Relaxed structures: CdI2

Sheets with different numbers of (0001) layers were taken from layered CdI2, stacked as in the bulk. Each sheet stands free in vacuum, and its atoms and in-plane lattice relaxed.

A sheet of CdI2 (P-3m1), 3 layers, relaxed in PBE+D3(BJ) (Quantum ESPRESSO):
9
Lattice="4.2396 0 0 -2.1198 3.6716 0 0 0 30.1196" pbc="T T F"
I 2.12 1.224 6.459
Cd 0 0 8.197
I 0 2.448 9.93
I 0 0 13.314
Cd 2.12 1.224 15.046
I 0 2.448 16.777
I 2.12 1.224 20.192
Cd 0 2.448 21.924
I 0 0 23.662

A sheet of CdI2 (P-3m1), 4 layers, relaxed in PBE+D3(BJ) (Quantum ESPRESSO):
12
Lattice="4.2381 0 0 -2.119 3.6703 0 0 0 36.9346" pbc="T T F"
I 2.119 1.223 6.426
Cd 0 0 8.164
I 0 2.447 9.898
I 0 0 13.29
Cd 2.119 1.223 15.023
I 0 2.447 16.756
I 2.119 1.223 20.179
Cd 0 2.447 21.912
I 0 0 23.645
I 2.119 1.223 27.036
Cd 0 0 28.771
I 0 2.447 30.509
